SnPt3S2Se6 (P3m1)

The starting structure is that of PtSe2 (P-3m1), with 1/4 of the Se replaced by S and 1/4 of the Pt replaced by Sn in one ordered arrangement.

The geometry is from r2SCAN+D3(BJ) (our DFT code, 500 eV cutoff) under symmetry constraints. Single-point runs followed with LDA (Quantum ESPRESSO). Values from PBE+D3(BJ) (our DFT code) follow a separate relaxation.

Computing times, on virtual CPUs of a shared Intel Xeon (Granite Rapids) server
Method | k-points | One run
r2SCAN+D3(BJ) (our DFT code) | 10×10×2 | 90 s on 4 CPUs
r2SCAN+D3(BJ) (VASP) | 10×10×2 | not given
PBE+D3(BJ) (our DFT code) | 10×10×2 | 1.8 min on 2 CPUs
LDA (Quantum ESPRESSO) | 10×10×2 | not given
r2SCAN (GPAW) | 10×10×2 | not given
One run is the wall time to compute the 12-atom cell from scratch, at fixed geometry with those k-points, plus any analysis of its bands, orbitals and charges, which differs between methods.

The density of states is a broadened average over interpolated bands, and can be 20% or more from the value at the Fermi level itself. The formation energy's elemental references include the S8 molecule.

The crystal is trigonal (P3m1). Its primitive cell in extended XYZ format, in Å:
12
Lattice="-3.7077 0 0 1.8538 3.211 0 0 0 -21.7891" pbc="T T T"
S 0 2.141 -14.833
S -1.854 1.07 -1.567
Se -1.854 1.07 -17.899
Se 0 2.141 -20.901
Se -1.854 1.07 -11.933
Se -1.854 1.07 -6.663
Se 0 2.141 -9.319
Se 0 2.141 -4.054
Sn 0 0 -16.288
Pt 0 0 -0.406
Pt 0 0 -10.619
Pt 0 0 -5.357

Formation energy (eV/atom): r2SCAN+D3(BJ) gives −0.462, PBE+D3(BJ) gives −0.399
Density of states within 0.4 eV of E_F (states/eV per atom): r2SCAN+D3(BJ) gives 0.12, PBE+D3(BJ) gives 0.19, LDA gives 0.17

The tight-binding model GFN1-xTB disagrees on the density of states within 0.4 eV of E_F, giving 0.44 states/eV per atom.